Monoclinic GaNbSi2 from first principles

The starting structure is that of RuGe (P2_13), with Ru replaced by equal parts of Ga and Nb and Ge replaced by Si in one ordered arrangement.

Structure relaxed by PBEsol in the program GPAW. Relaxed separately: the machine-learned potential MACE-MPA-0.

Computing times, on virtual CPUs of a shared server
Method | k-points | One run
PBEsol (GPAW) | 7×7×7 | 1.7 min on 4 CPUs
MACE-MPA-0 | n/a | under 1 s on 1 CPU
One run is the wall time to compute the 8-atom cell from scratch, at fixed geometry with those k-points, plus any analysis of its bands, orbitals and charges, which differs between methods.

The density of states is a broadened average over interpolated bands, and can be 20% or more from the value at the Fermi level itself.

Property | PBEsol | MACE-MPA-0
Formation energy (eV/atom) | −0.208 | −0.159
Volume per atom (Å³) | 15.03 | 15.06
Density of states at E_F (states/eV per atom) | 0.33 | n/a

It has no band gap in PBEsol, and the states at the Fermi level are mainly Nb d.

At 0 K, MACE-MPA-0 finds almost no stiffness against one strain.

The crystal is monoclinic (P21). Its primitive cell in POSCAR format:
GaNbSi2
1.0
5.0066 0 0.2499
0 5.082 0
0.2571 0 4.7383
Si Ga Nb
4 2 2
Direct
0.1601 0.1255 0.7397
0.378 0.8754 0.3051
0.8399 0.6255 0.2603
0.622 0.3754 0.6949
0.145 0.6241 0.7486
0.855 0.1241 0.2514
0.338 0.3751 0.1925
0.662 0.8751 0.8075